Rb2Mn5As4 (Cmcm)

The starting structure is that of Rb2Cd5As4 (Cmcm), with Cd replaced by Mn.

Method
VASP relaxed the atoms and the lattice in PBE, with PBE PAW potentials (Mn_pv, As, Rb_sv), a 520 eV cutoff, Gaussian smearing of 0.1 eV and 5×5×2 k-points along the computed cell's own vectors. The spins are collinear and spin–orbit coupling is left out, so no moment has an orbital part. An atom's moment is the part within a sphere round it, so the atoms' moments needn't add up to the cell's. In a test, such moments on V to Ni lay typically 0.2 to 0.4 μB from measured ordered moments. In a test, a search of spin orders like the one below ended with antiparallel spins for three in four known antiferromagnets, and with parallel ones for seven in eight ferromagnets.

Computing times, on virtual CPUs of a shared Intel Xeon server
Method | k-points | Work | Runs | Total CPU time
PBE (VASP) | 5×5×2 | 1 cell of 22 atoms, relaxed | 14 | 21 h
A total includes any relaxation, mostly from another method's geometry, and further runs for band edges, spin states, other properties or references, whose cells and meshes can differ.

The PBE formation energy is against the pure elements, each relaxed by the same method, and has no fitted corrections. In a test on known compounds, such values lay typically 0.05 eV per atom from measured enthalpies, and over 0.18 in one case of ten. It doesn't show whether the crystal is stable against other compounds.

Results
Property | Method and value
Net spin moment of the 22-atom cell | PBE gives 0.00 μB
Formation energy | PBE gives −0.206 eV/atom
Volume | PBE gives 21.89 Å³ per atom

In PBE the state given has antiparallel spins that cancel, and a gap at the computed k-points. Its spins started with sizes of 4 μB on Mn. The crystal was first relaxed from a start with parallel spins, and two other patterns of signs were then tried at that geometry. The lower lay 92 meV per atom of Mn below the first state, so it was relaxed in its turn and is the one given. The first had parallel spins, with a net moment of 29.26 μB for this cell. An order that wasn't tried may lie lower. The relaxation kept the symmetry of the atoms and their starting spins. Any distortions of under 0.02 Å were then averaged out.

Structure
The crystal is orthorhombic (Cmcm). Its 22-atom cell in extended XYZ format, in Å:
22
Lattice="5.909 -3.4277 0 5.909 3.4277 0 0 0 11.8896" pbc="T T T"
Mn 7.506 -0.881 2.972
Mn 7.506 0.881 8.917
Mn 4.312 0.881 8.917
Mn 4.312 -0.881 2.972
Mn 5.909 0.887 4.588
Mn 5.909 -0.887 7.301
Mn 5.909 0.887 1.356
Mn 5.909 -0.887 10.533
Mn 5.909 -3.371 2.972
Mn 5.909 3.371 8.917
As 4.019 1.649 2.972
As 4.019 -1.649 8.917
As 7.799 -1.649 8.917
As 7.799 1.649 2.972
As 5.909 -1.596 4.84
As 5.909 1.596 7.05
As 5.909 -1.596 1.105
As 5.909 1.596 10.785
Rb 2.589 0 5.945
Rb 2.589 0 0
Rb 9.229 0 5.945
Rb 9.229 0 0

Spin moments in μB, in the same order of atoms:
PBE: 3.68 −3.68 −3.68 3.68 −3.72 3.72 −3.72 3.72 −3.83 3.83 −0.02 0.02 0.02 −0.02 −0.01 0.01 −0.01 0.01 0.00 0.00 0.00 0.00